Relaxed structures: Ti3PtSi4

Biaxial strain was applied to Ti3PtSi4 in the (010) plane. Positive strain is tensile. Indices refer to the conventional cell of the ordered crystal (Pm). The atoms and the rest of the lattice relaxed, so that the only stress is the imposed one.

Ti3PtSi4 (Pm), relaxed in PBE (VASP):
{"group": "Pm", "cell": {"a": 4.956, "b": 3.733, "c": 6.457, "beta": 91.19}, "sites": [["Pt", "1a", 0.6192, 0, 0.3456], ["Si", "1a", 0.1447, 0, 0.4475], ["Si", "1a", 0.3578, 0, 0.9491], ["Si", "1b", 0.6457, 0.5, 0.0554], ["Si", "1b", 0.8507, 0.5, 0.5368], ["Ti", "1a", 0.8795, 0, 0.8139], ["Ti", "1b", 0.1411, 0.5, 0.1729], ["Ti", "1b", 0.3614, 0.5, 0.6788]]}

Ti3PtSi4 (Pm), -0.75% biaxial strain in the (010) plane, relaxed in PBE (VASP):
{"group": "Pm", "cell": {"a": 4.919, "b": 3.757, "c": 6.409, "beta": 91.21}, "sites": [["Pt", "1a", 0.6196, 0, 0.3433], ["Si", "1a", 0.1441, 0, 0.4486], ["Si", "1a", 0.358, 0, 0.9498], ["Si", "1b", 0.6461, 0.5, 0.0544], ["Si", "1b", 0.8506, 0.5, 0.5366], ["Ti", "1a", 0.8786, 0, 0.8144], ["Ti", "1b", 0.1416, 0.5, 0.1736], ["Ti", "1b", 0.3614, 0.5, 0.6793]]}

Ti3PtSi4 (Pm), +0.75% biaxial strain in the (010) plane, relaxed in PBE (VASP):
{"group": "Pm", "cell": {"a": 4.993, "b": 3.708, "c": 6.506, "beta": 91.21}, "sites": [["Pt", "1a", 0.6181, 0, 0.3482], ["Si", "1a", 0.1451, 0, 0.4464], ["Si", "1a", 0.3579, 0, 0.9486], ["Si", "1b", 0.6456, 0.5, 0.0562], ["Si", "1b", 0.8506, 0.5, 0.5368], ["Ti", "1a", 0.8806, 0, 0.8135], ["Ti", "1b", 0.1408, 0.5, 0.1721], ["Ti", "1b", 0.3614, 0.5, 0.6782]]}

Ti3PtSi4 (Pm), +1.5% biaxial strain in the (010) plane, relaxed in PBE (VASP):
{"group": "Pm", "cell": {"a": 5.031, "b": 3.684, "c": 6.555, "beta": 91.21}, "sites": [["Pt", "1a", 0.6181, 0, 0.3508], ["Si", "1a", 0.146, 0, 0.4453], ["Si", "1a", 0.3576, 0, 0.9478], ["Si", "1b", 0.645, 0.5, 0.0571], ["Si", "1b", 0.8508, 0.5, 0.5371], ["Ti", "1a", 0.8813, 0, 0.8133], ["Ti", "1b", 0.1402, 0.5, 0.1712], ["Ti", "1b", 0.3611, 0.5, 0.6774]]}

Ti3PtSi4 (Pm), +1.5% biaxial strain in the (010) plane, other dimensions held, relaxed in PBE (VASP):
{"group": "Pm", "cell": {"a": 5.031, "b": 3.732, "c": 6.555, "beta": 91.21}, "sites": [["Pt", "1a", 0.6185, 0, 0.3519], ["Si", "1a", 0.1454, 0, 0.4455], ["Si", "1a", 0.3581, 0, 0.9476], ["Si", "1b", 0.645, 0.5, 0.0576], ["Si", "1b", 0.8503, 0.5, 0.5363], ["Ti", "1a", 0.8808, 0, 0.8123], ["Ti", "1b", 0.1418, 0.5, 0.1715], ["Ti", "1b", 0.3601, 0.5, 0.6774]]}
